Relaxed structures: Li4CuBr5

In Li4CuBr5, every Cu atom was replaced by Ag or Au. Each began in the structure of Li4CuBr5, and the atoms and the lattice relaxed within its symmetry.

Li4CuBr5 (R3m), relaxed in r2SCAN+D4 (VASP):
{"group": "R3m", "cell": {"a": 4.08, "c": 50.035}, "sites": [["Br", "3a", 0, 0, 0.0504], ["Br", "3a", 0, 0, 0.2484], ["Br", "3a", 0, 0, 0.451], ["Br", "3a", 0, 0, 0.6494], ["Br", "3a", 0, 0, 0.8482], ["Cu", "3a", 0, 0, 0.7991], ["Li", "3a", 0, 0, 0], ["Li", "3a", 0, 0, 0.198], ["Li", "3a", 0, 0, 0.4006], ["Li", "3a", 0, 0, 0.599]]}

Li4CuBr5 (R3m), relaxed in vdW-DF-cx (SIESTA):
{"group": "R3m", "cell": {"a": 4.135, "c": 50.811}, "sites": [["Br", "3a", 0, 0, 0.0507], ["Br", "3a", 0, 0, 0.248], ["Br", "3a", 0, 0, 0.4515], ["Br", "3a", 0, 0, 0.6494], ["Br", "3a", 0, 0, 0.8476], ["Cu", "3a", 0, 0, 0.7989], ["Li", "3a", 0, 0, 0.0003], ["Li", "3a", 0, 0, 0.1976], ["Li", "3a", 0, 0, 0.4013], ["Li", "3a", 0, 0, 0.5989]]}

Li4AgBr5 (R3m), relaxed in PBEsol (our DFT code):
{"group": "R3m", "cell": {"a": 4.161, "c": 50.855}, "sites": [["Ag", "3a", 0, 0, 0.1986], ["Br", "3a", 0, 0, 0.1471], ["Br", "3a", 0, 0, 0.3508], ["Br", "3a", 0, 0, 0.5538], ["Br", "3a", 0, 0, 0.7494], ["Br", "3a", 0, 0, 0.9522], ["Li", "3a", 0, 0, 0.0016], ["Li", "3a", 0, 0, 0.4002], ["Li", "3a", 0, 0, 0.6033], ["Li", "3a", 0, 0, 0.7988]]}

Li4AgBr5 (R3m), relaxed in vdW-DF-cx (SIESTA):
{"group": "R3m", "cell": {"a": 4.222, "c": 52.077}, "sites": [["Ag", "3a", 0, 0, 0.8015], ["Br", "3a", 0, 0, 0.0477], ["Br", "3a", 0, 0, 0.2505], ["Br", "3a", 0, 0, 0.4461], ["Br", "3a", 0, 0, 0.6491], ["Br", "3a", 0, 0, 0.8528], ["Li", "3a", 0, 0, 0.2013], ["Li", "3a", 0, 0, 0.3969], ["Li", "3a", 0, 0, 0.5999], ["Li", "3a", 0, 0, 0.9985]]}

Li4AuBr5 (R3m), unstable to distortion according to a learned potential, relaxed in PBEsol (our DFT code):
{"group": "R3m", "cell": {"a": 4.178, "c": 50.329}, "sites": [["Au", "3a", 0, 0, 0.8018], ["Br", "3a", 0, 0, 0.0482], ["Br", "3a", 0, 0, 0.2502], ["Br", "3a", 0, 0, 0.4471], ["Br", "3a", 0, 0, 0.6492], ["Br", "3a", 0, 0, 0.8531], ["Li", "3a", 0, 0, 0.2001], ["Li", "3a", 0, 0, 0.3969], ["Li", "3a", 0, 0, 0.5993], ["Li", "3a", 0, 0, 0.9982]]}

Li4AuBr5 (R3m), unstable to distortion according to a learned potential, relaxed in r2SCAN+D4 (VASP):
{"group": "R3m", "cell": {"a": 4.146, "c": 51.386}, "sites": [["Au", "3a", 0, 0, 0.8036], ["Br", "3a", 0, 0, 0.0472], ["Br", "3a", 0, 0, 0.2501], ["Br", "3a", 0, 0, 0.4455], ["Br", "3a", 0, 0, 0.6486], ["Br", "3a", 0, 0, 0.8535], ["Li", "3a", 0, 0, 0.2011], ["Li", "3a", 0, 0, 0.3965], ["Li", "3a", 0, 0, 0.5998], ["Li", "3a", 0, 0, 0.9983]]}

Li4AuBr5 (R3m), unstable to distortion according to a learned potential, relaxed in vdW-DF-cx (SIESTA):
{"group": "R3m", "cell": {"a": 4.222, "c": 51.816}, "sites": [["Au", "3a", 0, 0, 0.1971], ["Br", "3a", 0, 0, 0.1465], ["Br", "3a", 0, 0, 0.3512], ["Br", "3a", 0, 0, 0.5535], ["Br", "3a", 0, 0, 0.7501], ["Br", "3a", 0, 0, 0.9523], ["Li", "3a", 0, 0, 0.0017], ["Li", "3a", 0, 0, 0.4006], ["Li", "3a", 0, 0, 0.6031], ["Li", "3a", 0, 0, 0.7997]]}
